Relaxed structures: Ga8P3As4Sb

In Ga8P3As4Sb, one As atom in 8 (site 2 of 4) was replaced by Se or Sn. All runs used one cell of 32 atoms, in which the atoms and the lattice relaxed.

Ga8P3As4Sb (Pm), relaxed in r2SCAN:
{"group": "Pm", "cell": {"a": 6.92, "b": 3.991, "c": 13.227, "beta": 100.02}, "sites": [["As", "1a", 0.4405, 0, 0.3091], ["As", "1a", 0.9349, 0, 0.8163], ["As", "1b", 0.4443, 0.5, 0.8188], ["As", "1b", 0.9321, 0.5, 0.3059], ["Ga", "1a", 0.0001, 0, 0.0058], ["Ga", "1a", 0.2531, 0, 0.762], ["Ga", "1a", 0.5178, 0, 0.4978], ["Ga", "1a", 0.7474, 0, 0.2419], ["Ga", "1b", 0.2494, 0.5, 0.2464], ["Ga", "1b", 0.504, 0.5, 0.0065], ["Ga", "1b", 0.7507, 0.5, 0.7466], ["Ga", "1b", 0.9765, 0.5, 0.493], ["P", "1a", 0.6871, 0, 0.062], ["P", "1b", 0.1879, 0.5, 0.063], ["P", "1b", 0.6866, 0.5, 0.5616], ["Sb", "1a", 0.1876, 0, 0.5633]]}

Ga8P3As4Sb (Pm), relaxed in PBEsol:
{"group": "Pm", "cell": {"a": 6.906, "b": 3.983, "c": 13.195, "beta": 100.02}, "sites": [["As", "1a", 0.4405, 0, 0.3091], ["As", "1a", 0.9347, 0, 0.8164], ["As", "1b", 0.4447, 0.5, 0.8188], ["As", "1b", 0.9322, 0.5, 0.3059], ["Ga", "1a", 0.0001, 0, 0.0061], ["Ga", "1a", 0.2531, 0, 0.7622], ["Ga", "1a", 0.518, 0, 0.4979], ["Ga", "1a", 0.7474, 0, 0.2417], ["Ga", "1b", 0.2495, 0.5, 0.2463], ["Ga", "1b", 0.504, 0.5, 0.0066], ["Ga", "1b", 0.7508, 0.5, 0.7464], ["Ga", "1b", 0.9762, 0.5, 0.493], ["P", "1a", 0.687, 0, 0.0618], ["P", "1b", 0.1879, 0.5, 0.0629], ["P", "1b", 0.6862, 0.5, 0.5616], ["Sb", "1a", 0.1877, 0, 0.5634]]}

Se substituting for As (site 2 of 4) in Ga8P3As4Sb (Pm), 1 in 8, relaxed in r2SCAN:
32
Lattice="-6.939 4.0217 -0.0184 -6.939 -4.0217 -0.0184 4.6608 0 13.0711" pbc="T T T"
Ga -3.441 -2.016 0.105
Ga -6.952 0 0.088
Ga -3.441 2.016 0.105
Ga 0.016 0 0.196
P -5.77 -1.999 0.806
P -9.248 0 0.791
P -2.306 0 0.796
P -5.77 1.999 0.806
Ga -9.241 0 3.14
Ga -5.767 -2.014 3.202
Ga -2.301 0 3.152
Ga -5.767 2.014 3.202
As -8.111 -2.012 3.965
As -11.53 0 3.997
As -4.597 0 4.011
As -8.111 2.012 3.965
Ga -1.289 -2.004 6.426
Ga -1.289 2.004 6.426
Ga -11.42 0 6.457
Ga -4.482 0 6.476
P -3.465 -2.01 7.307
Sb -6.94 0 7.323
Sb 0.013 0 7.343
P -3.465 2.01 7.307
Ga -3.473 -1.925 9.698
Ga -3.473 1.925 9.698
Ga -6.842 0 9.911
Ga 0.024 0 9.929
Se -9.265 0 10.638
As -5.73 -2.026 10.697
As -2.298 0 10.675
As -5.73 2.026 10.697

Se substituting for As (site 2 of 4) in Ga8P3As4Sb (Pm), 1 in 8, relaxed in PBEsol:
32
Lattice="-6.9242 4.0131 -0.0189 -6.9242 -4.0131 -0.0189 4.6518 0 13.0381" pbc="T T T"
Ga -3.435 -2.012 0.108
Ga -6.937 0 0.092
Ga -3.435 2.012 0.108
Ga 0.016 0 0.192
P -5.757 -1.994 0.802
P -9.229 0 0.786
P -2.302 0 0.79
P -5.757 1.994 0.802
Ga -9.22 0 3.13
Ga -2.295 0 3.141
Ga -5.753 -2.01 3.194
Ga -5.753 2.01 3.194
As -8.093 -2.007 3.952
As -11.504 0 3.986
As -4.586 0 4.001
As -8.093 2.007 3.952
Ga -1.288 -1.999 6.408
Ga -11.393 0 6.44
Ga -1.288 1.999 6.408
Ga -4.47 0 6.463
P -3.459 -2.007 7.288
Sb -6.925 0 7.303
Sb 0.014 0 7.323
P -3.459 2.007 7.288
Ga -3.463 -1.922 9.673
Ga -3.463 1.922 9.673
Ga -6.829 0 9.887
Ga 0.025 0 9.903
Se -9.248 0 10.609
As -5.716 -2.023 10.671
As -2.291 0 10.651
As -5.716 2.023 10.671

Sn substituting for As (site 2 of 4) in Ga8P3As4Sb (Pm), 1 in 8, relaxed in r2SCAN:
32
Lattice="-6.9803 3.9717 -0.0215 -6.9803 -3.9717 -0.0215 4.6942 0 13.1919" pbc="T T T"
Ga -3.47 -1.98 0.09
Ga -6.989 0 0.071
Ga -3.47 1.98 0.09
Ga -0.015 0 0.181
P -9.298 0 0.802
P -5.8 -1.977 0.854
P -2.331 0 0.87
P -5.8 1.977 0.854
Ga -5.802 -1.975 3.229
Ga -9.304 0 3.159
Ga -2.339 0 3.202
Ga -5.802 1.975 3.229
As -8.149 -1.986 4.016
As -11.597 0 4.032
As -8.149 1.986 4.016
As -4.621 0 4.053
Ga -1.313 -1.99 6.478
Ga -11.501 0 6.497
Ga -4.531 0 6.47
Ga -1.313 1.99 6.478
P -3.499 -1.961 7.339
P -3.499 1.961 7.339
Sb -6.936 0 7.408
Sb 0.023 0 7.44
Ga -3.487 -1.946 9.736
Ga -3.487 1.946 9.736
Ga -6.864 0 10.003
Ga 0.03 0 10.048
As -5.718 -1.99 10.782
Sn -9.279 0 10.773
As -2.319 0 10.752
As -5.718 1.99 10.782

Sn substituting for As (site 2 of 4) in Ga8P3As4Sb (Pm), 1 in 8, relaxed in PBEsol:
32
Lattice="-6.971 3.9604 -0.0237 -6.971 -3.9604 -0.0237 4.6922 0 13.1652" pbc="T T T"
Ga -3.464 -1.974 0.089
Ga -6.98 0 0.068
Ga -3.464 1.974 0.089
Ga -0.015 0 0.183
P -5.791 -1.971 0.844
P -9.285 0 0.795
P -5.791 1.971 0.844
P -2.326 0 0.866
Ga -9.29 0 3.147
Ga -5.793 -1.97 3.216
Ga -2.335 0 3.194
Ga -5.793 1.97 3.216
As -8.135 -1.98 4.004
As -11.58 0 4.019
As -4.614 0 4.042
As -8.135 1.98 4.004
Ga -1.309 -1.985 6.467
Ga -11.484 0 6.48
Ga -4.526 0 6.455
Ga -1.309 1.985 6.467
P -3.494 -1.956 7.322
P -3.494 1.956 7.322
Sb -6.925 0 7.398
Sb 0.026 0 7.428
Ga -3.479 -1.939 9.709
Ga -3.479 1.939 9.709
Ga -6.856 0 9.988
Ga 0.034 0 10.03
Sn -9.268 0 10.746
As -2.313 0 10.729
As -5.702 -1.983 10.758
As -5.702 1.983 10.758
